Relaxed structures: TlInS2

In TlInS2, every In atom was replaced by Y, Lu or Bi. Each began in the structure of TlInS2, and the atoms and the lattice relaxed within its symmetry.

TlLuS2 (R-3m), relaxed in PBEsol (VASP):
{"group": "R-3m", "cell": {"a": 3.871, "c": 22.174}, "sites": [["Lu", "3b", 0, 0, 0.5], ["S", "6c", 0, 0, 0.2323], ["Tl", "3a", 0, 0, 0]]}

TlBiS2 (R-3m), held on the lattice of TlInS2, relaxed in PBEsol (VASP):
{"group": "R-3m", "cell": {"a": 3.845, "c": 21.967}, "sites": [["Bi", "3b", 0, 0, 0.5], ["S", "6c", 0, 0, 0.2415], ["Tl", "3a", 0, 0, 0]]}
